Computed properties of Hf4SnC2Se (P-6m2)

Hf4SnC2Se was modelled from Zr4SnC2Se (P-6m2) by replacing Zr by Hf.

How was it computed?
Structure relaxed by r2SCAN in our DFT code. Relaxed separately: PBEsol (our DFT code).

Computing times, on virtual CPUs of a shared AMD EPYC server
Method | k-points | One run
r2SCAN (our DFT code) | 13×13×3 | 80 s on 1 CPU
PBEsol (our DFT code) | 13×13×3 | 57 s on 1 CPU
TPSS (VASP) | 13×13×3 | not given
MS1 (VASP) | 13×13×3 | not given
HSE06 (our DFT code) | 11×11×3 | 60 s on 8 CPUs
One run is the wall time to compute the 8-atom cell from scratch, at fixed geometry with those k-points, plus any analysis of its bands, orbitals and charges, which differs between methods.

The formation energy's elemental references include diamond-cubic C. The resistivity is only the part that phonons cause in a perfect, ordered crystal, by the Boltzmann equation with harmonic phonons and no thermal expansion. In tests, half of 74 compounds measured 1.1 to 2 times r2SCAN's value, or 1.2 to 2.1 times PBEsol's, in part from their defects. A quarter measured more, carbides often several times as much, and a few about a third less than was computed. Spin-orbit coupling is left out, and can matter with Hf: in tests with Ta, W, Re, Ir and Pt, leaving it out put the resistivity 4 to 36% low. The mean over directions is the inverse of the mean conductivity, and is near a polycrystal's value.

Where are the atoms?
The crystal is hexagonal (P-6m2). Its primitive cell in POSCAR format:
Hf4SnC2Se
1.0
3.3868 0 0
-1.6934 2.9331 0
0 0 13.3935
C Se Hf Sn
2 1 4 1
Direct
0.6667 0.3333 0.2664
0.6667 0.3333 0.7336
0.3333 0.6667 0.5
0 0 0.3552
0 0 0.6448
0.3333 0.6667 0.1767
0.3333 0.6667 0.8233
0 0 0

What does the calculation predict?
Formation energy (eV/atom): r2SCAN gives −1.090, PBEsol gives −1.046
Volume per atom (Å³): r2SCAN gives 16.63, PBEsol gives 16.23
Resistivity from phonons at 300 K (mean over directions), in μΩ cm: r2SCAN gives 20.9, PBEsol gives 21.5
Bulk modulus (GPa): PBEsol gives 157

It has no band gap in r2SCAN, and the states at the Fermi level are mainly Hf d. It has none in HSE06 either.

What is known of its stability?
At 0 K, r2SCAN finds no imaginary vibration in a supercell of 256 atoms.